Relaxed structures: MgCd3Se3Te

Films of MgCd3Se3Te with (11-20) faces were cut to different thicknesses. Each has the bulk's composition, and bare surfaces. Indices refer to the conventional cell of the ordered crystal (P3m1). The in-plane lattice was held at the bulk's, and all atoms relaxed.

MgCd3Se3Te (P3m1), relaxed in HSE06:
{"group": "P3m1", "cell": {"a": 4.393, "c": 14.325}, "sites": [["Cd", "1b", "1/3", "2/3", 0.5041], ["Cd", "1c", "2/3", "1/3", 0.2599], ["Cd", "1c", "2/3", "1/3", 0.7498], ["Mg", "1b", "1/3", "2/3", 0.9848], ["Se", "1b", "1/3", "2/3", 0.6907], ["Se", "1c", "2/3", "1/3", 0.4456], ["Se", "1c", "2/3", "1/3", 0.9361], ["Te", "1b", "1/3", "2/3", 0.1808]]}

MgCd3Se3Te (P3m1), relaxed in PBEsol:
{"group": "P3m1", "cell": {"a": 4.357, "c": 14.186}, "sites": [["Cd", "1b", "1/3", "2/3", 0.504], ["Cd", "1c", "2/3", "1/3", 0.2607], ["Cd", "1c", "2/3", "1/3", 0.7492], ["Mg", "1b", "1/3", "2/3", 0.9842], ["Se", "1b", "1/3", "2/3", 0.6905], ["Se", "1c", "2/3", "1/3", 0.4461], ["Se", "1c", "2/3", "1/3", 0.9355], ["Te", "1b", "1/3", "2/3", 0.1816]]}

The (11-20) surface of MgCd3Se3Te (P3m1), 4.4 Å film, relaxed in HSE06:
16
Lattice="14.3244 0 0 0 7.6097 0 0 0 15.1787" pbc="T T F"
Te 11.787 1.363 6.063
Se 4.599 1.191 6.339
Se 8.165 6.355 6.345
Se 1.004 6.332 6.474
Cd 7.019 0.896 7.226
Mg 14.251 0.871 7.171
Cd 10.582 6.756 7.213
Cd 3.447 6.675 7.262
Cd 3.447 2.87 7.917
Cd 10.582 2.951 7.966
Cd 7.019 4.701 7.953
Mg 14.251 4.676 8.008
Se 1.004 2.527 8.705
Se 8.165 2.55 8.834
Se 4.599 4.996 8.84
Te 11.787 5.168 9.116

The (11-20) surface of MgCd3Se3Te (P3m1), 4.4 Å film, relaxed in PBEsol:
16
Lattice="14.1861 0 0 0 7.5473 0 0 0 15.1787" pbc="T T F"
Te 11.668 1.359 6.06
Se 4.553 1.161 6.332
Se 8.085 6.332 6.334
Se 1.005 6.266 6.425
Mg 14.116 0.847 7.201
Cd 10.476 6.715 7.234
Cd 6.949 0.909 7.254
Cd 3.413 6.599 7.273
Cd 3.413 2.826 7.905
Cd 10.476 2.942 7.945
Cd 6.949 4.683 7.925
Mg 14.116 4.62 7.978
Se 1.005 2.492 8.754
Se 8.085 2.559 8.845
Se 4.553 4.935 8.846
Te 11.668 5.133 9.119

The (11-20) surface of MgCd3Se3Te (P3m1), 4.4 Å film, relaxed in r2SCAN:
16
Lattice="14.3127 0 0 0 7.5993 0 0 0 15.1787" pbc="T T F"
Te 11.77 1.369 6.052
Se 4.601 1.191 6.329
Se 8.158 6.335 6.334
Se 1.007 6.322 6.481
Cd 7.015 0.883 7.232
Mg 14.236 0.87 7.167
Cd 10.567 6.756 7.221
Cd 3.45 6.671 7.272
Cd 3.45 2.872 7.906
Cd 7.015 4.683 7.946
Cd 10.567 2.956 7.958
Mg 14.236 4.67 8.012
Se 1.007 2.522 8.698
Se 8.158 2.535 8.845
Se 4.601 4.99 8.85
Te 11.77 5.169 9.127

The (11-20) surface of MgCd3Se3Te (P3m1), 6.5 Å film, relaxed in HSE06:
24
Lattice="14.3244 0 0 0 7.6097 0 0 0 17.3574" pbc="T T F"
Te 11.72 1.501 6.135
Se 4.486 1.403 6.383
Se 8.007 6.196 6.366
Se 0.949 6.228 6.481
Cd 10.489 6.752 6.794
Cd 6.947 0.865 6.93
Mg 14.267 0.876 6.913
Cd 3.423 6.733 6.942
Cd 10.87 2.426 8.679
Se 0.963 2.462 8.679
Cd 3.719 2.505 8.679
Se 8.121 2.476 8.679
Mg 0.319 5.047 8.679
Se 4.568 5.085 8.679
Cd 7.319 5.079 8.679
Te 11.782 5.129 8.679
Cd 6.947 0.865 10.427
Mg 14.267 0.876 10.444
Cd 3.423 6.733 10.415
Cd 10.489 6.752 10.564
Se 0.949 6.228 10.877
Se 4.486 1.403 10.974
Se 8.007 6.196 10.991
Te 11.72 1.501 11.222

The (11-20) surface of MgCd3Se3Te (P3m1), 6.5 Å film, relaxed in PBEsol:
24
Lattice="14.1861 0 0 0 7.5473 0 0 0 17.3574" pbc="T T F"
Te 11.582 1.51 6.14
Se 4.447 1.404 6.39
Se 7.926 6.14 6.375
Se 0.952 6.147 6.461
Mg 14.116 0.844 6.927
Cd 10.376 6.724 6.856
Cd 6.876 0.845 6.99
Cd 3.388 6.7 6.995
Se 0.967 2.429 8.679
Cd 10.77 2.392 8.679
Cd 3.687 2.464 8.679
Se 8.054 2.482 8.679
Mg 0.352 5.004 8.679
Se 4.529 5.026 8.679
Cd 7.247 5.061 8.679
Te 11.679 5.08 8.679
Cd 6.876 0.845 10.367
Mg 14.116 0.844 10.43
Cd 3.388 6.7 10.363
Cd 10.376 6.724 10.502
Se 0.952 6.147 10.896
Se 4.447 1.404 10.967
Se 7.926 6.14 10.982
Te 11.582 1.51 11.218

The (11-20) surface of MgCd3Se3Te (P3m1), 6.5 Å film, relaxed in r2SCAN:
24
Lattice="14.3127 0 0 0 7.5993 0 0 0 17.3574" pbc="T T F"
Te 11.707 1.508 6.124
Se 4.483 1.408 6.38
Se 7.998 6.179 6.362
Se 0.951 6.218 6.485
Cd 10.472 6.759 6.814
Mg 14.255 0.875 6.909
Cd 6.934 0.85 6.954
Cd 3.42 6.735 6.967
Cd 10.867 2.408 8.679
Se 0.962 2.454 8.679
Cd 3.718 2.496 8.679
Se 8.122 2.474 8.679
Mg 0.321 5.034 8.679
Se 4.575 5.069 8.679
Cd 7.322 5.074 8.679
Te 11.772 5.118 8.679
Cd 6.934 0.85 10.403
Mg 14.255 0.875 10.448
Cd 3.42 6.735 10.39
Cd 10.472 6.759 10.543
Se 0.951 6.218 10.872
Se 4.483 1.408 10.978
Se 7.998 6.179 10.996
Te 11.707 1.508 11.233

The (11-20) surface of MgCd3Se3Te (P3m1), 8.7 Å film, relaxed in HSE06:
32
Lattice="14.3244 0 0 0 7.6097 0 0 0 19.5361" pbc="T T F"
Te 11.729 1.443 5.996
Se 4.47 1.35 6.342
Se 8.01 6.247 6.346
Se 0.926 6.283 6.511
Cd 10.48 6.777 6.885
Cd 6.897 0.854 7.044
Mg 14.184 0.874 7.074
Cd 3.38 6.751 7.097
Cd 10.758 2.488 8.404
Cd 3.676 2.533 8.541
Mg 0.272 5.035 8.614
Cd 7.257 5.058 8.556
Se 0.966 2.501 8.728
Se 8.076 2.5 8.713
Te 11.758 5.112 8.724
Se 4.544 5.072 8.755
Se 4.544 1.267 10.781
Te 11.758 1.307 10.812
Se 0.966 6.305 10.809
Se 8.076 6.305 10.823
Mg 0.272 1.23 10.922
Cd 7.257 1.254 10.98
Cd 3.676 6.338 10.995
Cd 10.758 6.293 11.133
Cd 3.38 2.946 12.439
Cd 6.897 4.659 12.492
Mg 14.184 4.678 12.462
Cd 10.48 2.972 12.651
Se 0.926 2.478 13.025
Se 8.01 2.442 13.191
Se 4.47 5.155 13.194
Te 11.729 5.248 13.54

The (11-20) surface of MgCd3Se3Te (P3m1), 8.7 Å film, relaxed in PBEsol:
32
Lattice="14.1861 0 0 0 7.5473 0 0 0 19.5361" pbc="T T F"
Te 11.592 1.445 6.005
Se 4.43 1.343 6.364
Se 7.934 6.196 6.371
Se 0.924 6.216 6.488
Cd 10.369 6.754 6.966
Cd 6.823 0.832 7.116
Mg 14.019 0.839 7.125
Cd 3.336 6.714 7.157
Cd 10.654 2.461 8.409
Cd 3.652 2.497 8.56
Mg 0.295 4.991 8.606
Cd 7.189 5.036 8.574
Se 0.974 2.474 8.744
Se 8.002 2.499 8.73
Te 11.648 5.064 8.747
Se 4.505 5.019 8.763
Se 4.505 1.245 10.773
Te 11.648 1.291 10.789
Se 0.974 6.247 10.792
Se 8.002 6.272 10.806
Mg 0.295 1.218 10.93
Cd 7.189 1.262 10.962
Cd 3.652 6.27 10.976
Cd 10.654 6.234 11.127
Cd 3.336 2.941 12.379
Cd 6.823 4.606 12.421
Mg 14.019 4.612 12.411
Cd 10.369 2.98 12.57
Se 0.924 2.442 13.048
Se 7.934 2.422 13.165
Se 4.43 5.117 13.172
Te 11.592 5.218 13.531

The (11-20) surface of MgCd3Se3Te (P3m1), 8.7 Å film, relaxed in r2SCAN:
32
Lattice="14.3127 0 0 0 7.5993 0 0 0 19.5361" pbc="T T F"
Te 11.714 1.447 5.98
Se 4.468 1.353 6.337
Se 8.002 6.234 6.345
Se 0.931 6.274 6.522
Cd 10.462 6.787 6.913
Cd 6.881 0.838 7.073
Mg 14.169 0.874 7.067
Cd 3.377 6.757 7.132
Cd 10.75 2.475 8.397
Cd 3.676 2.526 8.54
Mg 0.275 5.024 8.621
Cd 7.257 5.055 8.56
Se 0.967 2.494 8.723
Se 8.072 2.499 8.716
Te 11.748 5.101 8.728
Se 4.547 5.059 8.764
Se 4.547 1.259 10.772
Te 11.748 1.301 10.808
Se 0.967 6.293 10.813
Se 8.072 6.298 10.82
Mg 0.275 1.224 10.916
Cd 7.257 1.255 10.976
Cd 3.676 6.325 10.996
Cd 10.75 6.274 11.139
Cd 3.377 2.957 12.404
Cd 6.881 4.638 12.463
Mg 14.169 4.674 12.469
Cd 10.462 2.987 12.623
Se 0.931 2.474 13.014
Se 8.002 2.434 13.191
Se 4.468 5.153 13.199
Te 11.714 5.247 13.556

The (11-20) surface of MgCd3Se3Te (P3m1), 10.9 Å film, relaxed in HSE06:
40
Lattice="14.3244 0 0 0 7.6097 0 0 0 21.7148" pbc="T T F"
Te 11.711 1.474 5.998
Se 7.962 6.233 6.346
Se 4.436 1.383 6.382
Se 0.893 6.274 6.552
Cd 10.443 6.787 6.77
Cd 6.869 0.853 7.014
Mg 14.161 0.877 7.066
Cd 3.351 6.764 7.059
Cd 10.764 2.468 8.451
Cd 3.657 2.52 8.623
Cd 7.245 5.068 8.597
Te 11.755 5.102 8.557
Se 0.95 2.513 8.715
Se 8.074 2.509 8.662
Mg 0.261 5.05 8.689
Se 4.538 5.058 8.676
Mg 0.265 1.234 10.857
Se 4.518 1.275 10.857
Cd 7.219 1.265 10.857
Te 11.759 1.301 10.857
Se 0.995 6.321 10.857
Cd 3.696 6.321 10.857
Se 8.019 6.309 10.857
Cd 10.689 6.3 10.857
Se 0.95 2.513 13
Mg 0.261 5.05 13.026
Se 4.538 5.058 13.039
Cd 3.657 2.52 13.092
Se 8.074 2.509 13.053
Cd 7.245 5.068 13.117
Te 11.755 5.102 13.158
Cd 10.764 2.468 13.264
Mg 14.161 0.877 14.649
Cd 6.869 0.853 14.701
Cd 3.351 6.764 14.656
Cd 10.443 6.787 14.945
Se 0.893 6.274 15.163
Se 4.436 1.383 15.333
Se 7.962 6.233 15.368
Te 11.711 1.474 15.717

The (11-20) surface of MgCd3Se3Te (P3m1), 10.9 Å film, relaxed in PBEsol:
40
Lattice="14.1861 0 0 0 7.5473 0 0 0 21.7148" pbc="T T F"
Te 11.566 1.482 6.021
Se 4.397 1.378 6.413
Se 7.877 6.176 6.382
Se 0.89 6.198 6.543
Cd 10.323 6.764 6.856
Cd 6.795 0.829 7.101
Mg 13.992 0.838 7.112
Cd 3.306 6.73 7.133
Cd 10.66 2.44 8.476
Cd 3.631 2.487 8.647
Cd 7.175 5.04 8.625
Te 11.644 5.057 8.579
Se 0.955 2.487 8.718
Se 8.001 2.506 8.69
Mg 0.282 5.008 8.698
Se 4.497 5.006 8.697
Mg 0.286 1.227 10.857
Se 4.484 1.262 10.857
Cd 7.158 1.261 10.857
Te 11.647 1.292 10.857
Cd 10.589 6.249 10.857
Se 1.006 6.269 10.857
Cd 3.678 6.268 10.857
Se 7.944 6.266 10.857
Se 0.955 2.487 12.997
Se 8.001 2.506 13.024
Mg 0.282 5.008 13.017
Se 4.497 5.006 13.018
Cd 3.631 2.487 13.068
Cd 7.175 5.04 13.09
Te 11.644 5.057 13.136
Cd 10.66 2.44 13.239
Cd 6.795 0.829 14.613
Mg 13.992 0.838 14.603
Cd 3.306 6.73 14.582
Cd 10.323 6.764 14.858
Se 0.89 6.198 15.172
Se 4.397 1.378 15.302
Se 7.877 6.176 15.333
Te 11.566 1.482 15.693

The (11-20) surface of MgCd3Se3Te (P3m1), 10.9 Å film, relaxed in r2SCAN:
40
Lattice="14.3127 0 0 0 7.5993 0 0 0 21.7148" pbc="T T F"
Te 11.697 1.481 5.987
Se 7.953 6.219 6.348
Se 4.433 1.389 6.382
Se 0.896 6.266 6.561
Cd 10.425 6.798 6.797
Cd 6.853 0.836 7.046
Mg 14.147 0.878 7.063
Cd 3.346 6.771 7.092
Cd 10.755 2.455 8.449
Cd 3.655 2.513 8.628
Cd 7.245 5.063 8.602
Te 11.745 5.092 8.558
Se 0.949 2.507 8.716
Se 8.07 2.507 8.666
Mg 0.263 5.039 8.693
Se 4.541 5.045 8.68
Mg 0.271 1.227 10.857
Se 4.517 1.269 10.857
Cd 7.215 1.267 10.857
Te 11.751 1.298 10.857
Se 0.999 6.308 10.857
Cd 3.698 6.307 10.857
Se 8.01 6.303 10.857
Cd 10.676 6.288 10.857
Se 0.949 2.507 12.999
Se 8.07 2.507 13.049
Mg 0.263 5.039 13.022
Se 4.541 5.045 13.035
Cd 3.655 2.513 13.087
Cd 7.245 5.063 13.113
Te 11.745 5.092 13.157
Cd 10.755 2.455 13.266
Cd 3.346 6.771 14.622
Cd 6.853 0.836 14.669
Mg 14.147 0.878 14.652
Cd 10.425 6.798 14.918
Se 0.896 6.266 15.154
Se 4.433 1.389 15.333
Se 7.953 6.219 15.367
Te 11.697 1.481 15.728
